Relaxed structures: Ta5Rh

In Ta5Rh, a fraction x of the Rh atoms was replaced by Co. Every composition used one cell of 12 atoms with 2 of these sites, and the atoms and the lattice relaxed.

Ta5Rh (P4/mmm), relaxed in vdW-DF2 (VASP):
{"group": "P4/mmm", "cell": {"a": 3.34, "c": 9.994}, "sites": [["Rh", "1d", 0.5, 0.5, 0.5], ["Ta", "1a", 0, 0, 0], ["Ta", "2g", 0, 0, 0.3382], ["Ta", "2h", 0.5, 0.5, 0.1703]]}

Ta10CoRh (I4/mmm), relaxed in PBEsol (our DFT code):
{"group": "I4/mmm", "cell": {"a": 4.561, "c": 19.229}, "sites": [["Co", "2b", 0, 0, 0.5], ["Rh", "2a", 0, 0, 0], ["Ta", "4d", 0, 0.5, 0.25], ["Ta", "4e", 0, 0, 0.1644], ["Ta", "4e", 0, 0, 0.3364], ["Ta", "8g", 0, 0.5, 0.0782]]}

Ta10CoRh (I4/mmm), relaxed in vdW-DF2 (VASP):
{"group": "I4/mmm", "cell": {"a": 4.695, "c": 19.906}, "sites": [["Co", "2b", 0, 0, 0.5], ["Rh", "2a", 0, 0, 0], ["Ta", "4d", 0, 0.5, 0.25], ["Ta", "4e", 0, 0, 0.1643], ["Ta", "4e", 0, 0, 0.3365], ["Ta", "8g", 0, 0.5, 0.0787]]}

Ta10CoRh (I4/mmm), relaxed in r2SCAN+rVV10 (our DFT code):
{"group": "I4/mmm", "cell": {"a": 4.563, "c": 19.414}, "sites": [["Co", "2b", 0, 0, 0.5], ["Rh", "2a", 0, 0, 0], ["Ta", "4d", 0, 0.5, 0.25], ["Ta", "4e", 0, 0, 0.1643], ["Ta", "4e", 0, 0, 0.3364], ["Ta", "8g", 0, 0.5, 0.078]]}

Ta10CoRh (I4/mmm), relaxed in HSE06 (our DFT code):
{"group": "I4/mmm", "cell": {"a": 4.564, "c": 19.59}, "sites": [["Co", "2b", 0, 0, 0.5], ["Rh", "2a", 0, 0, 0], ["Ta", "4d", 0, 0.5, 0.25], ["Ta", "4e", 0, 0, 0.1641], ["Ta", "4e", 0, 0, 0.3363], ["Ta", "8g", 0, 0.5, 0.078]]}

Ta5Co (P4/mmm), relaxed in r2SCAN+rVV10 (our DFT code):
{"group": "P4/mmm", "cell": {"a": 3.202, "c": 9.68}, "sites": [["Co", "1d", 0.5, 0.5, 0.5], ["Ta", "1a", 0, 0, 0], ["Ta", "2g", 0, 0, 0.3488], ["Ta", "2h", 0.5, 0.5, 0.1742]]}

Ta5Co (P4/mmm), relaxed in HSE06 (our DFT code):
{"group": "P4/mmm", "cell": {"a": 3.205, "c": 9.76}, "sites": [["Co", "1d", 0.5, 0.5, 0.5], ["Ta", "1a", 0, 0, 0], ["Ta", "2g", 0, 0, 0.3486], ["Ta", "2h", 0.5, 0.5, 0.1741]]}
